Relaxed structures: Li

In pure Li, a fraction x of the Li atoms was replaced by Cd. Every composition used one cell of 4 atoms, and the atoms and the lattice relaxed.

Li (Fm-3m), relaxed in rSCAN (VASP):
{"group": "Fm-3m", "cell": {"a": 4.384}, "sites": [["Li", "4a", 0, 0, 0]]}

Li3Cd (Pm-3m), relaxed in PBE (Quantum ESPRESSO):
{"group": "Pm-3m", "cell": {"a": 4.206}, "sites": [["Cd", "1a", 0, 0, 0], ["Li", "3c", 0, 0.5, 0.5]]}

LiCd (P4/mmm), relaxed in PBE (Quantum ESPRESSO):
{"group": "P4/mmm", "cell": {"a": 3.273, "c": 3.44}, "sites": [["Cd", "1a", 0, 0, 0], ["Li", "1d", 0.5, 0.5, 0.5]]}

LiCd (P4/mmm), relaxed in LDA (GPAW):
{"group": "P4/mmm", "cell": {"a": 3.137, "c": 3.31}, "sites": [["Cd", "1a", 0, 0, 0], ["Li", "1d", 0.5, 0.5, 0.5]]}

LiCd (P4/mmm), relaxed in rSCAN (VASP):
{"group": "P4/mmm", "cell": {"a": 3.239, "c": 3.422}, "sites": [["Cd", "1a", 0, 0, 0], ["Li", "1d", 0.5, 0.5, 0.5]]}

LiCd3 (Pm-3m), relaxed in PBE (Quantum ESPRESSO) (doubtful):
{"group": "Pm-3m", "cell": {"a": 4.364}, "sites": [["Cd", "3d", 0, 0, 0.5], ["Li", "1b", 0.5, 0.5, 0.5]]}

Cd (Fm-3m), relaxed in PBE (Quantum ESPRESSO):
{"group": "Fm-3m", "cell": {"a": 4.513}, "sites": [["Cd", "4a", 0, 0, 0]]}

Cd (Fm-3m), relaxed in rSCAN (VASP):
{"group": "Fm-3m", "cell": {"a": 4.442}, "sites": [["Cd", "4a", 0, 0, 0]]}
